Relaxed structures: BaB2TiO6

In BaB2TiO6, every Ba atom was replaced by Mg, Cd or Hg. Each began in the structure of BaB2TiO6, and the atoms and the lattice relaxed within its symmetry.

BaB2TiO6 (R-3), relaxed in PBEsol (VASP):
{"group": "R-3", "cell": {"a": 5.041, "c": 16.332}, "sites": [["B", "6c", 0, 0, 0.2342], ["Ba", "3a", 0, 0, 0], ["O", "18f", 0.023, 0.5578, 0.9037], ["Ti", "3b", 0, 0, 0.5]]}
